Relaxed structures: Ga3NAs2

In Ga3NAs2, every As atom was replaced by P or Sb. Each began in the structure of Ga3NAs2, and the atoms and the lattice relaxed within its symmetry.

Ga3NAs2 (Pmm2), relaxed in r2SCAN:
{"group": "Pmm2", "cell": {"a": 3.737, "b": 11.304, "c": 5.215}, "sites": [["As", "1b", 0, 0.5, 0.2487], ["As", "1c", 0.5, 0, 0.7432], ["As", "2g", 0, 0.1834, 0.2491], ["Ga", "1a", 0, 0, 0.0286], ["Ga", "1d", 0.5, 0.5, 0.5416], ["Ga", "2g", 0, 0.3413, 0.9404], ["Ga", "2h", 0.5, 0.2035, 0.5326], ["N", "2h", 0.5, 0.3488, 0.7468]]}

Ga3NAs2 (Pmm2), relaxed in PBEsol:
{"group": "Pmm2", "cell": {"a": 3.721, "b": 11.297, "c": 5.213}, "sites": [["As", "1b", 0, 0.5, 0.2495], ["As", "1c", 0.5, 0, 0.7398], ["As", "2g", 0, 0.184, 0.2482], ["Ga", "1a", 0, 0, 0.03], ["Ga", "1d", 0.5, 0.5, 0.5426], ["Ga", "2g", 0, 0.342, 0.9386], ["Ga", "2h", 0.5, 0.2045, 0.5341], ["N", "2h", 0.5, 0.3493, 0.7481]]}

Ga3NP2 (Pmm2), relaxed in r2SCAN:
{"group": "Pmm2", "cell": {"a": 3.636, "b": 10.969, "c": 5.092}, "sites": [["Ga", "1a", 0, 0, 0.0247], ["Ga", "1d", 0.5, 0.5, 0.5333], ["Ga", "2g", 0, 0.3396, 0.9495], ["Ga", "2h", 0.5, 0.1957, 0.5269], ["N", "2h", 0.5, 0.3457, 0.7471], ["P", "1b", 0, 0.5, 0.2476], ["P", "1c", 0.5, 0, 0.7475], ["P", "2g", 0, 0.181, 0.2498]]}

Ga3NP2 (Pmm2), relaxed in PBEsol:
{"group": "Pmm2", "cell": {"a": 3.627, "b": 10.952, "c": 5.082}, "sites": [["Ga", "1a", 0, 0, 0.0251], ["Ga", "1d", 0.5, 0.5, 0.5337], ["Ga", "2g", 0, 0.3397, 0.9486], ["Ga", "2h", 0.5, 0.1961, 0.5276], ["N", "2h", 0.5, 0.3459, 0.7479], ["P", "1b", 0, 0.5, 0.2481], ["P", "1c", 0.5, 0, 0.7459], ["P", "2g", 0, 0.1812, 0.2495]]}

Ga3NSb2 (Pmm2), relaxed in r2SCAN:
{"group": "Pmm2", "cell": {"a": 3.952, "b": 12.051, "c": 5.503}, "sites": [["Ga", "1a", 0, 0, 0.039], ["Ga", "1d", 0.5, 0.5, 0.5619], ["Ga", "2g", 0, 0.3456, 0.9189], ["Ga", "2h", 0.5, 0.2216, 0.5451], ["N", "2h", 0.5, 0.3562, 0.7474], ["Sb", "1b", 0, 0.5, 0.2518], ["Sb", "1c", 0.5, 0, 0.7315], ["Sb", "2g", 0, 0.189, 0.2466]]}

Ga3NSb2 (Pmm2), relaxed in PBEsol:
{"group": "Pmm2", "cell": {"a": 3.895, "b": 12.015, "c": 5.526}, "sites": [["Ga", "1a", 0, 0, 0.0409], ["Ga", "1d", 0.5, 0.5, 0.568], ["Ga", "2g", 0, 0.3454, 0.9151], ["Ga", "2h", 0.5, 0.2216, 0.5479], ["N", "2h", 0.5, 0.3566, 0.7498], ["Sb", "1b", 0, 0.5, 0.2497], ["Sb", "1c", 0.5, 0, 0.7266], ["Sb", "2g", 0, 0.1901, 0.2446]]}

Ga3NSb2 (Pmm2), held on the lattice of Ga3NAs2, relaxed in r2SCAN:
{"group": "Pmm2", "cell": {"a": 3.741, "b": 11.311, "c": 5.208}, "sites": [["Ga", "1a", 0, 0, 0.0463], ["Ga", "1d", 0.5, 0.5, 0.5601], ["Ga", "2g", 0, 0.3461, 0.9046], ["Ga", "2h", 0.5, 0.216, 0.5533], ["N", "2h", 0.5, 0.356, 0.7565], ["Sb", "1b", 0, 0.5, 0.2505], ["Sb", "1c", 0.5, 0, 0.7259], ["Sb", "2g", 0, 0.193, 0.2442]]}

Ga3NSb2 (Pmm2), held on the lattice of Ga3NAs2, relaxed in PBEsol:
{"group": "Pmm2", "cell": {"a": 3.73, "b": 11.304, "c": 5.2}, "sites": [["Ga", "1a", 0, 0, 0.0482], ["Ga", "1d", 0.5, 0.5, 0.5623], ["Ga", "2g", 0, 0.3469, 0.9003], ["Ga", "2h", 0.5, 0.2168, 0.5559], ["N", "2h", 0.5, 0.3568, 0.7589], ["Sb", "1b", 0, 0.5, 0.2509], ["Sb", "1c", 0.5, 0, 0.7217], ["Sb", "2g", 0, 0.1946, 0.2433]]}
